Relaxed structures: PtCu6Zn

In PtCu6Zn, one Zn atom in 4 was replaced by Sn or Hg. All runs used one cell of 32 atoms, in which the atoms and the lattice relaxed.

PtCu6Zn (P4/mmm), relaxed in PBEsol:
{"group": "P4/mmm", "cell": {"a": 5.147, "c": 3.643}, "sites": [["Cu", "2f", 0, 0.5, 0], ["Cu", "4k", 0.254, 0.254, 0.5], ["Pt", "1a", 0, 0, 0], ["Zn", "1c", 0.5, 0.5, 0]]}

PtCu6Zn (P4/mmm), relaxed in HSE06:
{"group": "P4/mmm", "cell": {"a": 5.225, "c": 3.702}, "sites": [["Cu", "2f", 0, 0.5, 0], ["Cu", "4k", 0.2526, 0.2526, 0.5], ["Pt", "1a", 0, 0, 0], ["Zn", "1c", 0.5, 0.5, 0]]}

PtCu6Zn (P4/mmm), relaxed in HISS:
{"group": "P4/mmm", "cell": {"a": 5.217, "c": 3.692}, "sites": [["Cu", "2f", 0, 0.5, 0], ["Cu", "4k", 0.2528, 0.2528, 0.5], ["Pt", "1a", 0, 0, 0], ["Zn", "1c", 0.5, 0.5, 0]]}

Sn substituting for Zn in PtCu6Zn (P4/mmm), 1 in 4, relaxed in r2SCAN:
{"group": "I4/mmm", "cell": {"a": 7.343, "c": 14.806}, "sites": [["Cu", "8f", 0.25, 0.25, 0.25], ["Cu", "8h", 0.2422, 0.2422, 0.5], ["Cu", "16n", 0, 0.2452, 0.3742], ["Cu", "16n", 0, 0.252, 0.1275], ["Pt", "4c", 0, 0.5, 0], ["Pt", "4d", 0, 0.5, 0.25], ["Sn", "2a", 0, 0, 0], ["Zn", "2b", 0, 0, 0.5], ["Zn", "4e", 0, 0, 0.2501]]}

Sn substituting for Zn in PtCu6Zn (P4/mmm), 1 in 4, relaxed in PBEsol:
{"group": "I4/mmm", "cell": {"a": 7.31, "c": 14.748}, "sites": [["Cu", "8f", 0.25, 0.25, 0.25], ["Cu", "8h", 0.2424, 0.2424, 0.5], ["Cu", "16n", 0, 0.2456, 0.3742], ["Cu", "16n", 0, 0.2521, 0.1273], ["Pt", "4c", 0, 0.5, 0], ["Pt", "4d", 0, 0.5, 0.25], ["Sn", "2a", 0, 0, 0], ["Zn", "2b", 0, 0, 0.5], ["Zn", "4e", 0, 0, 0.2501]]}

Sn substituting for Zn in PtCu6Zn (P4/mmm), 1 in 4, relaxed in HSE06:
{"group": "I4/mmm", "cell": {"a": 7.427, "c": 14.947}, "sites": [["Cu", "8f", 0.25, 0.25, 0.25], ["Cu", "8h", 0.2427, 0.2427, 0.5], ["Cu", "16n", 0, 0.247, 0.3742], ["Cu", "16n", 0, 0.2531, 0.127], ["Pt", "4c", 0, 0.5, 0], ["Pt", "4d", 0, 0.5, 0.25], ["Sn", "2a", 0, 0, 0], ["Zn", "2b", 0, 0, 0.5], ["Zn", "4e", 0, 0, 0.2502]]}

Sn substituting for Zn in PtCu6Zn (P4/mmm), 1 in 4, relaxed in HISS:
{"group": "I4/mmm", "cell": {"a": 7.416, "c": 14.906}, "sites": [["Cu", "8f", 0.25, 0.25, 0.25], ["Cu", "8h", 0.2429, 0.2429, 0.5], ["Cu", "16n", 0, 0.2469, 0.3741], ["Cu", "16n", 0, 0.2528, 0.1269], ["Pt", "4c", 0, 0.5, 0], ["Pt", "4d", 0, 0.5, 0.25], ["Sn", "2a", 0, 0, 0], ["Zn", "2b", 0, 0, 0.5], ["Zn", "4e", 0, 0, 0.2503]]}

Hg substituting for Zn in PtCu6Zn (P4/mmm), 1 in 4, relaxed in r2SCAN:
{"group": "I4/mmm", "cell": {"a": 7.34, "c": 14.772}, "sites": [["Cu", "8f", 0.25, 0.25, 0.25], ["Cu", "8h", 0.2427, 0.2427, 0.5], ["Cu", "16n", 0, 0.2454, 0.3744], ["Cu", "16n", 0, 0.2517, 0.1277], ["Hg", "2a", 0, 0, 0], ["Pt", "4c", 0, 0.5, 0], ["Pt", "4d", 0, 0.5, 0.25], ["Zn", "2b", 0, 0, 0.5], ["Zn", "4e", 0, 0, 0.2499]]}

Hg substituting for Zn in PtCu6Zn (P4/mmm), 1 in 4, relaxed in PBEsol:
{"group": "I4/mmm", "cell": {"a": 7.308, "c": 14.704}, "sites": [["Cu", "8f", 0.25, 0.25, 0.25], ["Cu", "8h", 0.2431, 0.2431, 0.5], ["Cu", "16n", 0, 0.2457, 0.3744], ["Cu", "16n", 0, 0.2517, 0.1275], ["Hg", "2a", 0, 0, 0], ["Pt", "4c", 0, 0.5, 0], ["Pt", "4d", 0, 0.5, 0.25], ["Zn", "2b", 0, 0, 0.5], ["Zn", "4e", 0, 0, 0.2498]]}

Hg substituting for Zn in PtCu6Zn (P4/mmm), 1 in 4, relaxed in HSE06:
{"group": "I4/mmm", "cell": {"a": 7.421, "c": 14.923}, "sites": [["Cu", "8f", 0.25, 0.25, 0.25], ["Cu", "8h", 0.2435, 0.2435, 0.5], ["Cu", "16n", 0, 0.2471, 0.3745], ["Cu", "16n", 0, 0.2527, 0.1273], ["Hg", "2a", 0, 0, 0], ["Pt", "4c", 0, 0.5, 0], ["Pt", "4d", 0, 0.5, 0.25], ["Zn", "2b", 0, 0, 0.5], ["Zn", "4e", 0, 0, 0.25]]}

Hg substituting for Zn in PtCu6Zn (P4/mmm), 1 in 4, relaxed in HISS:
{"group": "I4/mmm", "cell": {"a": 7.408, "c": 14.9}, "sites": [["Cu", "8f", 0.25, 0.25, 0.25], ["Cu", "8h", 0.2435, 0.2435, 0.5], ["Cu", "16n", 0, 0.247, 0.3745], ["Cu", "16n", 0, 0.2526, 0.1273], ["Hg", "2a", 0, 0, 0], ["Pt", "4c", 0, 0.5, 0], ["Pt", "4d", 0, 0.5, 0.25], ["Zn", "2b", 0, 0, 0.5], ["Zn", "4e", 0, 0, 0.2501]]}
